Relaxed structures: V4GaSe8

The amount of Fe in V4GaSe8 was varied, by putting it in place of one V atom in cells of 52 and 13 atoms. In each cell the atoms and the lattice relaxed.

V4GaSe8 (F-43m), spin-polarized, relaxed in PBEsol (our DFT code):
{"group": "F-43m", "cell": {"a": 10.049}, "sites": [["Ga", "4a", 0, 0, 0], ["Se", "16e", 0.1326, 0.1326, 0.6326], ["Se", "16e", 0.138, 0.138, 0.138], ["V", "16e", 0.104, 0.104, 0.396]]}

V4GaSe8 (F-43m), spin-polarized, relaxed in LDA (VASP) (doubtful):
{"group": "F-43m", "cell": {"a": 9.909}, "sites": [["Ga", "4a", 0, 0, 0], ["Se", "16e", 0.1333, 0.1333, 0.6333], ["Se", "16e", 0.1384, 0.1384, 0.1384], ["V", "16e", 0.1019, 0.1019, 0.3981]]}

Fe substituting for V in V4GaSe8 (F-43m), 6.25% Fe, spin-polarized, relaxed in PBEsol (our DFT code):
{"group": "R3m", "cell": {"a": 14.179, "c": 17.297}, "sites": [["Fe", "3a", 0, 0, 0.3959], ["Ga", "3a", 0, 0, 0.0009], ["Ga", "9b", 0.167, 0.334, 0.3329], ["Se", "3a", 0, 0, 0.1394], ["Se", "3a", 0, 0, 0.6282], ["Se", "9b", 0.001, 0.5005, 0.6341], ["Se", "9b", 0.0729, 0.1457, 0.2917], ["Se", "9b", 0.0782, 0.1564, 0.7882], ["Se", "9b", 0.1672, 0.3345, 0.4709], ["Se", "9b", 0.1744, 0.0872, 0.4525], ["Se", "9b", 0.1837, 0.0919, 0.9544], ["Se", "18c", 0.0111, 0.2552, 0.1239], ["Se", "18c", 0.0179, 0.2584, 0.6199], ["V", "9b", 0.069, 0.1381, 0.5299], ["V", "9b", 0.1672, 0.3345, 0.7301], ["V", "9b", 0.1944, 0.0972, 0.2031], ["V", "18c", 0.0287, 0.2639, 0.8683]]}

Fe substituting for V in V4GaSe8 (F-43m), 25% Fe, spin-polarized, relaxed in PBEsol (our DFT code):
{"group": "R3m", "cell": {"a": 7.069, "c": 17.032}, "sites": [["Fe", "3a", 0, 0, 0.4005], ["Ga", "3a", 0, 0, 0.9969], ["Se", "3a", 0, 0, 0.1366], ["Se", "3a", 0, 0, 0.6323], ["Se", "9b", 0.1764, 0.3528, 0.4554], ["Se", "9b", 0.1878, 0.3756, 0.9566], ["V", "9b", 0.1955, 0.3909, 0.1992]]}

Fe substituting for V in V4GaSe8 (F-43m), 25% Fe, spin-polarized, relaxed in LDA (GPAW) (doubtful):
{"group": "R3m", "cell": {"a": 6.967, "c": 16.947}, "sites": [["Fe", "3a", 0, 0, 0.6053], ["Ga", "3a", 0, 0, 0.9995], ["Se", "3a", 0, 0, 0.3656], ["Se", "3a", 0, 0, 0.8612], ["Se", "9b", 0.0181, 0.5091, 0.8793], ["Se", "9b", 0.0432, 0.5216, 0.3766], ["V", "9b", 0.0616, 0.5308, 0.1335]]}

Fe substituting for V in V4GaSe8 (F-43m), 25% Fe, spin-polarized, relaxed in r2SCAN (our DFT code):
{"group": "R3m", "cell": {"a": 7.202, "c": 17.391}, "sites": [["Fe", "3a", 0, 0, 0.5967], ["Ga", "3a", 0, 0, 0.0046], ["Se", "3a", 0, 0, 0.3709], ["Se", "3a", 0, 0, 0.8659], ["Se", "9b", 0.0161, 0.5081, 0.8754], ["Se", "9b", 0.0358, 0.5179, 0.3778], ["V", "9b", 0.0549, 0.5274, 0.1341]]}
